Relaxed structures: CdHg4ZnS6

Films of CdHg4ZnS6 with (010) faces were cut to different thicknesses. Each has the bulk's composition, and bare surfaces. Indices refer to the conventional cell of the ordered crystal (Cm). The in-plane lattice was held at the bulk's, and all atoms relaxed.

CdHg4ZnS6 (Cm), relaxed in HSE06:
{"group": "Cm", "cell": {"a": 7.136, "b": 12.366, "c": 7.14, "beta": 109.36}, "sites": [["Cd", "2a", 0.3343, 0, 0.9985], ["Hg", "4b", 0.3325, 0.1672, 0.5014], ["Hg", "4b", 0.3327, 0.3384, 0.9983], ["S", "2a", 0.1881, 0, 0.6199], ["S", "2a", 0.2118, 0.5, 0.1488], ["S", "4b", 0.2104, 0.1678, 0.1225], ["S", "4b", 0.215, 0.3438, 0.6187], ["Zn", "2a", 0.3345, 0.5, 0.5011]]}

The (010) surface of CdHg4ZnS6 (Cm), 6.1 Å film, relaxed in HSE06:
12
Lattice="7.1392 0.0029 0 -2.3684 6.7316 0 0 0 17.1096" pbc="T T F"
S 5.536 1.98 6.329
S 0.826 5.314 6.534
Hg 3.363 1.007 6.904
Hg -1.405 4.35 6.904
Cd 6.598 1.228 8.555
S 1.83 2.2 8.555
Zn 1.836 4.598 8.555
S 4.097 5.399 8.555
Hg 3.363 1.007 10.206
Hg -1.405 4.35 10.206
S 0.826 5.314 10.575
S 5.536 1.98 10.781

The (010) surface of CdHg4ZnS6 (Cm), 6.1 Å film, relaxed in PBEsol:
12
Lattice="7.0757 -0.0001 0 -2.3502 6.669 0 0 0 17.1096" pbc="T T F"
S 5.497 1.952 6.326
S 0.835 5.248 6.54
Hg 3.34 0.991 6.954
Hg -1.39 4.307 6.955
Cd 6.515 1.233 8.555
S 1.795 2.196 8.555
Zn 1.803 4.563 8.555
S 4.033 5.359 8.555
Hg 3.34 0.991 10.156
Hg -1.39 4.307 10.155
S 0.835 5.248 10.569
S 5.497 1.952 10.784

The (010) surface of CdHg4ZnS6 (Cm), 6.1 Å film, relaxed in r2SCAN:
12
Lattice="7.1354 0.0016 0 -2.3684 6.7245 0 0 0 17.1096" pbc="T T F"
S 5.542 1.97 6.316
S 0.839 5.297 6.539
Hg 3.366 1.004 6.929
Hg -1.402 4.342 6.928
Cd 6.58 1.234 8.555
S 1.813 2.219 8.555
Zn 1.826 4.598 8.555
S 4.068 5.398 8.555
Hg 3.366 1.004 10.181
Hg -1.402 4.342 10.181
S 0.839 5.297 10.57
S 5.542 1.97 10.794

The (010) surface of CdHg4ZnS6 (Cm), 12.2 Å film, relaxed in HSE06:
24
Lattice="7.1392 0.0029 0 -2.3684 6.7316 0 0 0 23.2336" pbc="T T F"
S 5.555 1.952 6.242
S 0.869 5.294 6.524
Hg 3.43 0.978 7.009
Hg -1.332 4.28 6.969
Cd 6.707 1.148 8.346
Zn 1.933 4.532 8.45
S 4.166 5.346 8.55
S 1.896 2.156 8.596
S 0.793 5.337 10.422
S 5.527 1.989 10.501
Hg 5.49 4.546 10.642
Hg 3.107 1.171 10.702
Hg 1.923 4.536 12.532
Hg 6.674 1.181 12.592
S 4.343 5.355 12.733
S 1.977 1.971 12.812
S 0.712 5.522 14.637
S 5.35 1.98 14.684
Zn 3.117 1.166 14.784
Cd 5.523 4.513 14.887
Hg 2.246 4.344 16.224
Hg -0.148 0.914 16.265
S 2.053 1.928 16.709
S 4.371 5.318 16.992

The (010) surface of CdHg4ZnS6 (Cm), 12.2 Å film, relaxed in PBEsol:
24
Lattice="7.0757 -0.0001 0 -2.3502 6.669 0 0 0 23.2336" pbc="T T F"
S 5.506 1.928 6.268
S 0.87 5.235 6.565
Hg 3.408 0.964 7.098
Hg -1.317 4.234 7.058
Cd 6.638 1.14 8.363
Zn 1.908 4.491 8.478
S 1.865 2.15 8.641
S 4.106 5.301 8.592
S 0.79 5.281 10.42
S 5.482 1.966 10.5
Hg 3.083 1.153 10.713
Hg 5.446 4.502 10.653
Hg 1.908 4.488 12.52
Hg 6.621 1.168 12.581
S 4.307 5.3 12.733
S 1.966 1.947 12.814
S 5.282 1.966 14.642
S 0.69 5.484 14.592
Zn 3.083 1.157 14.755
Cd 5.463 4.475 14.871
Hg 2.232 4.299 16.135
Hg -0.142 0.899 16.176
S 2.046 1.901 16.669
S 4.331 5.263 16.966

The (010) surface of CdHg4ZnS6 (Cm), 12.2 Å film, relaxed in r2SCAN:
24
Lattice="7.1354 0.0016 0 -2.3684 6.7245 0 0 0 23.2336" pbc="T T F"
S 5.555 1.941 6.226
S 0.88 5.283 6.532
Hg -1.321 4.263 7.008
Hg 3.436 0.98 7.059
Cd 6.706 1.14 8.328
Zn 1.931 4.527 8.444
S 1.883 2.173 8.618
S 4.142 5.337 8.562
S 0.792 5.331 10.394
S 5.524 1.986 10.478
Hg 3.103 1.17 10.732
Hg 5.482 4.547 10.662
Hg 1.919 4.532 12.502
Hg 6.666 1.185 12.572
S 1.976 1.969 12.84
S 4.34 5.348 12.756
S 0.699 5.535 14.615
S 5.327 1.975 14.672
Zn 3.115 1.164 14.789
Cd 5.522 4.502 14.906
Hg -0.137 0.901 16.226
Hg 2.251 4.342 16.175
S 2.064 1.921 16.702
S 4.37 5.303 17.007

The (010) surface of CdHg4ZnS6 (Cm), 18.4 Å film, relaxed in HSE06:
36
Lattice="7.1392 0.0029 0 -2.3684 6.7316 0 0 0 29.3576" pbc="T T F"
S 5.57 1.916 6.212
S 0.903 5.292 6.507
Hg -1.283 4.246 6.895
Hg 3.431 0.983 6.997
Cd 6.713 1.126 8.331
Zn 1.954 4.527 8.442
S 4.193 5.321 8.473
S 1.901 2.147 8.581
S 0.832 5.316 10.425
S 5.552 1.966 10.49
Hg 5.532 4.523 10.525
Hg 3.135 1.15 10.664
Hg 6.679 1.171 12.627
Hg 1.931 4.536 12.598
S 4.355 5.351 12.609
S 1.984 1.961 12.773
Zn 3.133 1.147 14.679
S 5.362 1.966 14.679
Cd 5.542 4.512 14.679
S 0.756 5.501 14.679
S 1.984 1.961 16.584
Hg 6.679 1.171 16.731
S 4.355 5.351 16.748
Hg 1.931 4.536 16.76
Hg 3.135 1.15 18.694
Hg 5.532 4.523 18.832
S 5.552 1.966 18.868
S 0.832 5.316 18.932
S 1.901 2.147 20.777
Zn 1.954 4.527 20.915
S 4.193 5.321 20.885
Cd 6.713 1.126 21.026
Hg 3.431 0.983 22.361
Hg -1.283 4.246 22.463
S 0.903 5.292 22.851
S 5.57 1.916 23.146

The (010) surface of CdHg4ZnS6 (Cm), 18.4 Å film, relaxed in PBEsol:
36
Lattice="7.0757 -0.0001 0 -2.3502 6.669 0 0 0 29.3576" pbc="T T F"
S 5.518 1.89 6.267
S 0.904 5.233 6.578
Hg -1.27 4.199 7.011
Hg 3.407 0.968 7.116
Cd 6.642 1.12 8.378
Zn 1.927 4.486 8.501
S 4.133 5.277 8.538
S 1.867 2.142 8.655
S 5.507 1.942 10.522
S 0.832 5.262 10.455
Hg 5.489 4.48 10.559
Hg 3.108 1.135 10.706
Hg 6.621 1.159 12.649
Hg 1.914 4.49 12.619
S 4.32 5.296 12.63
S 1.97 1.938 12.804
Zn 3.107 1.132 14.679
S 5.301 1.946 14.679
Cd 5.498 4.465 14.679
S 0.747 5.459 14.679
S 1.97 1.938 16.554
Hg 6.621 1.159 16.709
Hg 1.914 4.49 16.739
S 4.32 5.296 16.728
Hg 3.108 1.135 18.652
S 5.507 1.942 18.836
Hg 5.489 4.48 18.799
S 0.832 5.262 18.902
S 1.867 2.142 20.703
S 4.133 5.277 20.82
Zn 1.927 4.486 20.857
Cd 6.642 1.12 20.98
Hg 3.407 0.968 22.241
Hg -1.27 4.199 22.347
S 0.904 5.233 22.78
S 5.518 1.89 23.091

The (010) surface of CdHg4ZnS6 (Cm), 18.4 Å film, relaxed in r2SCAN:
36
Lattice="7.1354 0.0016 0 -2.3684 6.7245 0 0 0 29.3576" pbc="T T F"
S 5.567 1.897 6.198
S 0.918 5.284 6.52
Hg -1.264 4.222 6.924
Hg 3.433 0.988 7.052
Cd 6.708 1.116 8.32
Zn 1.953 4.523 8.444
S 4.173 5.309 8.473
S 1.884 2.165 8.606
S 0.84 5.309 10.407
S 5.552 1.959 10.476
Hg 5.531 4.524 10.523
Hg 3.133 1.15 10.691
Hg 6.666 1.174 12.625
Hg 1.923 4.537 12.592
S 4.357 5.341 12.614
S 1.982 1.958 12.798
Zn 3.129 1.145 14.679
S 5.337 1.962 14.679
Cd 5.546 4.503 14.679
S 0.752 5.513 14.679
S 1.982 1.958 16.56
Hg 6.666 1.174 16.733
S 4.357 5.341 16.743
Hg 1.923 4.537 16.766
Hg 3.133 1.15 18.666
Hg 5.531 4.524 18.834
S 5.552 1.959 18.882
S 0.84 5.309 18.95
S 1.884 2.165 20.752
Zn 1.953 4.523 20.914
S 4.173 5.309 20.885
Cd 6.708 1.116 21.038
Hg 3.433 0.988 22.306
Hg -1.264 4.222 22.434
S 0.918 5.284 22.838
S 5.567 1.897 23.16
